Relaxed structures: Sc6InAl5

One point defect at a time was put into Sc6InAl5: In-on-Al antisite (site 1 of 3); Sc vacancy (next to 6 Al, 2 In and 6 Sc); Sc vacancy (next to 7 Al, 1 In and 6 Sc). The perfect cell has 24 atoms. Its lattice was held, and the atoms relaxed.

Sc6InAl5 (Immm), relaxed in r2SCAN (VASP):
{"group": "Immm", "cell": {"a": 4.795, "b": 6.873, "c": 14.389}, "sites": [["Al", "2c", 0, 0, 0.5], ["Al", "4i", 0, 0, 0.1655], ["Al", "4j", 0, 0.5, 0.1668], ["In", "2b", 0, 0.5, 0.5], ["Sc", "4g", 0, 0.2566, 0], ["Sc", "8l", 0, 0.2468, 0.3311]]}

Sc6InAl5 (Immm), relaxed in PBEsol (VASP):
{"group": "Immm", "cell": {"a": 4.755, "b": 6.818, "c": 14.269}, "sites": [["Al", "2c", 0, 0, 0.5], ["Al", "4i", 0, 0, 0.1655], ["Al", "4j", 0, 0.5, 0.1669], ["In", "2b", 0, 0.5, 0.5], ["Sc", "4g", 0, 0.2565, 0], ["Sc", "8l", 0, 0.2469, 0.3311]]}

A neutral In-on-Al antisite (site 1 of 3) in Sc6InAl5 (Immm), 24-atom cell, relaxed in r2SCAN (VASP):
{"group": "C2/m", "cell": {"a": 8.38, "b": 14.389, "c": 8.38, "beta": 110.2}, "sites": [["Al", "2b", 0, 0.5, 0], ["Al", "4g", 0, 0.1661, 0], ["Al", "4h", 0, 0.3353, 0.5], ["Al", "8j", 0.2499, 0.1661, 0.7516], ["In", "2c", 0, 0, 0.5], ["In", "4i", 0.2485, 0, 0.2533], ["Sc", "4i", 0.1231, 0.5, 0.3683], ["Sc", "4i", 0.1304, 0, 0.8781], ["Sc", "8j", 0.1238, 0.3314, 0.8764], ["Sc", "8j", 0.1246, 0.1715, 0.3752]]}

A neutral In-on-Al antisite (site 1 of 3) in Sc6InAl5 (Immm), 24-atom cell, relaxed in PBEsol (VASP):
{"group": "C2/m", "cell": {"a": 8.312, "b": 14.269, "c": 8.312, "beta": 110.21}, "sites": [["Al", "2b", 0, 0.5, 0], ["Al", "4g", 0, 0.1662, 0], ["Al", "4h", 0, 0.3352, 0.5], ["Al", "8j", 0.2498, 0.1662, 0.7515], ["In", "2c", 0, 0, 0.5], ["In", "4i", 0.2485, 0, 0.2532], ["Sc", "4i", 0.1231, 0.5, 0.3685], ["Sc", "4i", 0.1303, 0, 0.878], ["Sc", "8j", 0.1238, 0.3315, 0.8763], ["Sc", "8j", 0.1246, 0.1714, 0.3752]]}

A neutral Sc vacancy (next to 6 Al, 2 In and 6 Sc) in Sc6InAl5 (Immm), 24-atom cell, relaxed in r2SCAN (VASP):
23
Lattice="-2.3974 -3.4366 -7.1943 2.3974 3.4366 -7.1943 4.7947 -6.8731 0" pbc="T T T"
Al 4.836 -6.736 -12.201
Sc 2.406 -1.755 -12.178
Sc 2.374 -5.251 -11.798
Sc 0.026 -1.6 -9.76
Al 2.332 -3.353 -9.66
Al 2.457 -0.081 -9.689
Sc 4.787 -5.171 -9.604
Al 2.361 -7.057 -9.276
Al 0.335 -7.124 -7.194
Al 4.501 -7.012 -7.194
Sc 2.411 -4.955 -7.194
In 5.12 -3.234 -7.194
In -0.375 -3.119 -7.194
Sc 2.4 -1.688 -7.194
Sc 2.38 1.461 -7.194
Al 2.361 -7.057 -5.113
Sc 4.787 -5.171 -4.785
Al 2.332 -3.353 -4.729
Al 2.457 -0.081 -4.7
Sc 0.026 -1.6 -4.629
Sc 2.374 -5.251 -2.591
Al 4.836 -6.736 -2.188
Sc 2.406 -1.755 -2.211

A neutral Sc vacancy (next to 6 Al, 2 In and 6 Sc) in Sc6InAl5 (Immm), 24-atom cell, relaxed in PBEsol (VASP):
23
Lattice="-2.3774 -3.4088 -7.1345 2.3774 3.4088 -7.1345 4.7548 -6.8176 0" pbc="T T T"
Al 4.794 -6.684 -12.097
Sc 2.386 -1.739 -12.072
Sc 2.354 -5.207 -11.702
Sc 0.026 -1.589 -9.678
Al 2.316 -3.33 -9.576
Al 2.434 -0.077 -9.603
Sc 4.747 -5.129 -9.526
Al 2.343 -6.995 -9.209
Al 0.318 -7.064 -7.135
Al 4.478 -6.948 -7.135
Sc 2.384 -4.919 -7.135
In 5.066 -3.219 -7.135
In -0.359 -3.098 -7.135
Sc 2.38 -1.676 -7.135
Sc 2.369 1.454 -7.135
Al 2.343 -6.995 -5.06
Sc 4.747 -5.129 -4.743
Al 2.316 -3.33 -4.693
Al 2.434 -0.077 -4.666
Sc 0.026 -1.589 -4.591
Sc 2.354 -5.207 -2.567
Al 4.794 -6.684 -2.172
Sc 2.386 -1.739 -2.197

A neutral Sc vacancy (next to 7 Al, 1 In and 6 Sc) in Sc6InAl5 (Immm), 24-atom cell, relaxed in r2SCAN (VASP):
23
Lattice="-2.3974 -3.4366 -7.1943 2.3974 3.4366 -7.1943 4.7947 -6.8731 0" pbc="T T T"
Al 4.736 -6.777 -12.086
Sc 2.429 -4.995 -12.122
Sc 2.394 -1.731 -11.935
Al 2.044 -6.549 -9.6
Sc 4.785 -5.19 -9.614
Al 2.146 -3.623 -9.591
Sc 0.035 -1.484 -9.623
Al 2.696 0.21 -9.58
In -0.046 -3.636 -7.525
Sc 2.406 -8.531 -7.442
Sc 2.389 -1.675 -7.215
Al 4.73 -6.816 -7.095
In 4.861 -3.497 -7.119
Sc 2.415 -5.095 -7.006
Sc 2.378 1.55 -6.994
Al 2.484 -6.972 -4.882
Sc -0.02 -1.827 -4.934
Sc 4.805 -5.161 -4.545
Al 2.444 -3.228 -4.485
Al 2.348 -0.197 -4.462
Sc 2.367 -5.346 -2.459
Al 0.28 -0.302 -2.416
Al 2.433 -3.302 -0.307

A neutral Sc vacancy (next to 7 Al, 1 In and 6 Sc) in Sc6InAl5 (Immm), 24-atom cell, relaxed in PBEsol (VASP):
23
Lattice="-2.3774 -3.4088 -7.1345 2.3774 3.4088 -7.1345 4.7548 -6.8176 0" pbc="T T T"
Al 4.699 -6.729 -11.981
Sc 2.408 -4.959 -12.016
Sc 2.375 -1.716 -11.842
Al 2.042 -6.507 -9.521
Sc 4.745 -5.146 -9.535
Al 2.138 -3.579 -9.51
Sc 0.026 -1.476 -9.542
Al 2.659 0.194 -9.502
In -0.043 -3.6 -7.452
Sc 2.386 -8.464 -7.369
In 4.817 -3.466 -7.063
Sc 2.369 -1.663 -7.15
Al 4.696 -6.763 -7.043
Sc 2.396 -5.057 -6.954
Sc 2.358 1.542 -6.943
Sc -0.02 -1.808 -4.89
Al 2.458 -6.909 -4.834
Sc 4.764 -5.119 -4.516
Al 2.422 -3.213 -4.463
Al 2.33 -0.186 -4.437
Sc 2.354 -5.298 -2.436
Al 0.266 -0.289 -2.393
Al 2.411 -3.28 -0.291
